Relaxed structures: Cu2ZnSnSe4

The amount of Cd in Cu2ZnSnSe4 was varied, by putting it in place of one Cu atom (site 1 of 2) in cells of 40 and 16 atoms. In each cell the atoms and the lattice relaxed.

Cd substituting for Cu (site 1 of 2) in Cu2ZnSnSe4 (I-4), 10% Cd, relaxed in r2SCAN (our DFT code):
{"group": "I-4", "cell": {"a": 12.847, "c": 11.467}, "sites": [["Cd", "2a", 0, 0, 0], ["Cu", "2d", 0, 0.5, 0.75], ["Cu", "8g", 0.1016, 0.2999, 0.4997], ["Cu", "8g", 0.1051, 0.798, 0.255], ["Se", "8g", 0.0435, 0.1632, 0.131], ["Se", "8g", 0.0485, 0.6587, 0.381], ["Se", "8g", 0.05, 0.6391, 0.8805], ["Se", "8g", 0.0602, 0.1494, 0.6176], ["Se", "8g", 0.2403, 0.7525, 0.1184], ["Sn", "2c", 0, 0.5, 0.25], ["Sn", "8g", 0.0988, 0.7957, 0.7458], ["Zn", "2b", 0, 0, 0.5], ["Zn", "8g", 0.1002, 0.3049, 0.9979]]}

Cd substituting for Cu (site 1 of 2) in Cu2ZnSnSe4 (I-4), 10% Cd, relaxed in PBEsol (our DFT code):
{"group": "I-4", "cell": {"a": 12.752, "c": 11.397}, "sites": [["Cd", "2a", 0, 0, 0], ["Cu", "2d", 0, 0.5, 0.75], ["Cu", "8g", 0.1015, 0.3, 0.4996], ["Cu", "8g", 0.1052, 0.798, 0.2551], ["Se", "8g", 0.042, 0.1636, 0.1309], ["Se", "8g", 0.0484, 0.6604, 0.3818], ["Se", "8g", 0.0502, 0.6374, 0.8812], ["Se", "8g", 0.0618, 0.1497, 0.6167], ["Se", "8g", 0.2386, 0.7522, 0.1178], ["Sn", "2c", 0, 0.5, 0.25], ["Sn", "8g", 0.0987, 0.7956, 0.7459], ["Zn", "2b", 0, 0, 0.5], ["Zn", "8g", 0.1002, 0.3046, 0.9977]]}

Cd substituting for Cu (site 1 of 2) in Cu2ZnSnSe4 (I-4), 10% Cd, relaxed in GAM (VASP):
{"group": "I-4", "cell": {"a": 13.293, "c": 11.835}, "sites": [["Cd", "2a", 0, 0, 0], ["Cu", "2d", 0, 0.5, 0.75], ["Cu", "8g", 0.1013, 0.3002, 0.4998], ["Cu", "8g", 0.1052, 0.7982, 0.2552], ["Se", "8g", 0.0464, 0.1616, 0.1307], ["Se", "8g", 0.049, 0.6549, 0.3794], ["Se", "8g", 0.0497, 0.6432, 0.8789], ["Se", "8g", 0.0563, 0.1495, 0.6193], ["Se", "8g", 0.2445, 0.7521, 0.1203], ["Sn", "2c", 0, 0.5, 0.25], ["Sn", "8g", 0.0987, 0.7965, 0.7465], ["Zn", "2b", 0, 0, 0.5], ["Zn", "8g", 0.1005, 0.3048, 0.9974]]}

Cd substituting for Cu (site 1 of 2) in Cu2ZnSnSe4 (I-4), 25% Cd, relaxed in r2SCAN (our DFT code):
16
Lattice="-2.8982 2.8847 -5.7723 2.8982 -2.8847 -5.7723 -5.878 -5.8509 0" pbc="T T T"
Zn -2.939 -2.925 -11.504
Sn -5.761 -2.957 -8.707
Sn -0.116 -2.894 -8.707
Cu -2.958 -5.736 -8.639
Cu -2.92 -0.115 -8.639
Se -4.282 -4.457 -7.095
Se -1.596 -1.394 -7.095
Cu -2.939 -2.925 -5.75
Zn 0 0 -5.814
Se -1.376 -4.225 -4.418
Se -4.502 -1.626 -4.418
Se -7.123 -4.347 -4.276
Se 1.245 -1.503 -4.276
Se -4.392 -4.216 -1.492
Se -1.486 -1.635 -1.492
Cd 0 0 -0.038

Cd substituting for Cu (site 1 of 2) in Cu2ZnSnSe4 (I-4), 25% Cd, relaxed in PBEsol (our DFT code):
16
Lattice="-2.8761 2.8635 -5.7372 2.8761 -2.8635 -5.7372 -5.8277 -5.8024 0" pbc="T T T"
Zn -2.914 -2.901 -11.433
Sn -5.713 -2.934 -8.658
Sn -0.115 -2.868 -8.658
Cu -2.931 -5.687 -8.58
Cu -2.896 -0.116 -8.58
Se -4.226 -4.422 -7.042
Se -1.601 -1.381 -7.042
Zn 0 0 -5.78
Cu -2.914 -2.901 -5.712
Se -1.357 -4.172 -4.399
Se -4.47 -1.63 -4.399
Se -7.051 -4.294 -4.252
Se 1.223 -1.508 -4.252
Se -4.367 -4.171 -1.483
Se -1.46 -1.631 -1.483
Cd 0 0 -0.038

Cd substituting for Cu (site 1 of 2) in Cu2ZnSnSe4 (I-4), 25% Cd, relaxed in GAM (VASP):
16
Lattice="-3.0044 3.0011 -5.9811 3.0044 -3.0011 -5.9811 -6.0327 -6.0259 0" pbc="T T T"
Zn -3.016 -3.013 -11.905
Cu -3.027 -5.926 -8.971
Sn -5.95 -3.014 -8.985
Sn -0.083 -3.011 -8.985
Cu -3.006 -0.1 -8.971
Se -4.432 -4.579 -7.394
Se -1.601 -1.447 -7.394
Cu -3.016 -3.013 -5.959
Zn 0 0 -6.04
Se -1.43 -4.423 -4.558
Se -4.603 -1.603 -4.558
Se -7.368 -4.513 -4.443
Se 1.335 -1.513 -4.443
Se -4.505 -4.356 -1.538
Se -1.528 -1.67 -1.538
Cd 0 0 -0.017
